Crystal record: Hf5ZrNi3Pt3Ge6 (Pmm2)

Hf5ZrNi3Pt3Ge6 was built from ZrPtGe (F-43m; itself made from TiPtGe by substitution) by making a 3 + 3 superlattice of Pt and Ni (001) planes, then replacing 83.3% of the Zr by Hf in an ordered pattern.

How was it computed?
Structure relaxed by PBEsol in a DFT program. Relaxed separately: the machine-learned potential PET-OMat-S and r2SCAN.

Computing times, on virtual CPUs of a shared Intel Xeon (Granite Rapids) server
Method | k-points | One run
PBEsol | 5×5×1 | 2.7 min on 2 CPUs
r2SCAN | 5×5×1 | 94 s on 2 CPUs
PET-OMat-S | n/a | under 1 s on 1 CPU
One run is the wall time to compute the 18-atom cell from scratch, at fixed geometry with those k-points, plus any analysis of its bands, orbitals and charges, which differs between methods.

The properties listed below are for a state with no moment on Ni. Spin-orbit coupling is left out of the properties listed below, though the crystal holds Pt.

Where are the atoms?
The crystal is orthorhombic, Pmm2 (No. 25), with a = 4.199 Å, b = 4.200 Å, c = 18.047 Å. Its sites are Ge 1d (1/2, 1/2, 0.9881), 1d (1/2, 1/2, 0.6712), 1d (1/2, 1/2, 0.3375), 1a (0, 0, 0.8295), 1a (0, 0, 0.5113), 1a (0, 0, 0.1623); Hf 1a (0, 0, 0.9863), 1a (0, 0, 0.3375), 1d (1/2, 1/2, 0.8292), 1d (1/2, 1/2, 0.5138), 1d (1/2, 1/2, 0.1622); Zr 1a (0, 0, 0.6709); Ni 1c (1/2, 0, 0.9084), 1c (1/2, 0, 0.5913), 1b (0, 1/2, 0.7506); Pt 1c (1/2, 0, 0.2499), 1b (0, 1/2, 0.4249), 1b (0, 1/2, 0.0749).

What is known of its stability?
At 0 K, PET-OMat-S finds no imaginary vibration in a supercell of 72 atoms.

What does the calculation predict?
Band gap (eV): PBEsol gives 0.36, r2SCAN gives 0.45
Formation energy (eV/atom): PBEsol gives −0.877, PET-OMat-S gives −0.844, r2SCAN gives −0.926
Volume per atom (Å³): PBEsol gives 17.68, PET-OMat-S gives 18.24, r2SCAN gives 17.94
Bulk modulus (GPa): PET-OMat-S gives 140

In PBEsol the gap is direct in this ordered cell.